Relaxed structures: CrMnAs2

In CrMnAs2, every As atom was replaced by P or Sb. Each began in the structure of CrMnAs2, and the atoms and the lattice relaxed within its symmetry.

CrMnP2 (P-3m1), spin-polarized, unstable to distortion according to a learned potential, relaxed in PBE (GPAW):
{"group": "P-3m1", "cell": {"a": 3.154, "c": 5.803}, "sites": [["Cr", "1a", 0, 0, 0], ["Mn", "1b", 0, 0, 0.5], ["P", "2d", "1/3", "2/3", 0.7457]]}

CrMnSb2 (P-3m1), spin-polarized, relaxed in PBE (GPAW):
{"group": "P-3m1", "cell": {"a": 4.042, "c": 5.659}, "sites": [["Cr", "1a", 0, 0, 0], ["Mn", "1b", 0, 0, 0.5], ["Sb", "2d", "1/3", "2/3", 0.749]]}

CrMnP2 (P-3m1), held on the lattice of CrMnAs2, spin-polarized, relaxed in PBE (GPAW):
{"group": "P-3m1", "cell": {"a": 3.667, "c": 5.517}, "sites": [["Cr", "1a", 0, 0, 0], ["Mn", "1b", 0, 0, 0.5], ["P", "2d", "1/3", "2/3", 0.7495]]}
